Computed properties of TiNbMo3 (R3m)

TiNbMo3 was derived from TaNbMo3 (R3m; itself made from Mo by substitution) by replacing Ta by Ti.

Our DFT code relaxed the cell in r2SCAN, with our DFT code's soft PAW datasets, plane waves to 500 eV, Gaussian smearing of 0.1 eV. A copy was also relaxed with the hybrid HSE06 (our DFT code).

Computing times, on virtual CPUs of a shared AMD EPYC server
Method | k-points | One run
r2SCAN (our DFT code) | 9×9×9 | 54 s on 1 CPU
OFR2 (VASP) | 9×9×9 | not given
LAK (VASP) | 9×9×9 | not given
HSE06 (our DFT code) | 7×7×7 | 80 s on 2 CPUs
One run is the wall time to compute the 5-atom cell from scratch, at fixed geometry with those k-points, plus any analysis of its bands, orbitals and charges, which differs between methods.

The plasma energy is the unscreened one, from the bands' slopes on the Fermi surface, which was sampled on a fine grid of its own, and not on the k-mesh. It is not the plasmon's energy, which is shifted by transitions between bands. Among metals that have been measured, Drude fits to optical data mostly come within 10% of such values for simple and noble metals. They are up to about 40% lower for transition metals and their compounds, and lower still for strongly correlated ones. The mean over directions is a root mean square. The resistivity is only the part that phonons cause in a perfect, ordered crystal, by the Boltzmann equation with harmonic phonons and no thermal expansion. In tests, half of 74 compounds measured 1.1 to 2 times r2SCAN's value, or 1.2 to 2.1 times PBEsol's, in part from their defects. A quarter measured more, carbides often several times as much, and a few about a third less than was computed. The mean over directions is the inverse of the mean conductivity, and is near a polycrystal's value. HSE06 tends to make a metal's bands too wide and its moments too large, so a GGA is often nearer to measurement.

data_TiNbMo3
_symmetry_space_group_name_H-M 'R3m'
_symmetry_Int_Tables_number 160
_cell_length_a 4.445
_cell_length_b 4.445
_cell_length_c 14.111
_cell_angle_alpha 90
_cell_angle_beta 90
_cell_angle_gamma 120
loop_
_atom_site_label
_atom_site_fract_x
_atom_site_fract_y
_atom_site_fract_z
Nb1 0 0 0.3955
Mo1 0 0 0.0003
Mo2 0 0 0.8063
Mo3 0 0 0.1948
Ti1 0 0 0.6031

At 0 K, r2SCAN finds no imaginary vibration in a supercell of 320 atoms.

Property | Method and value
Formation energy (eV/atom) | r2SCAN gives −0.147, HSE06 gives −0.144
Volume per atom (Å³) | r2SCAN gives 16.10, HSE06 gives 15.88
Resistivity from phonons at 300 K (mean over directions), in μΩ cm | r2SCAN gives 12.2
Drude plasma energy (mean over directions), in eV | r2SCAN gives 5.43

It has no band gap in r2SCAN, and the states at the Fermi level are mainly Mo d and Ti d. It has none in HSE06 either.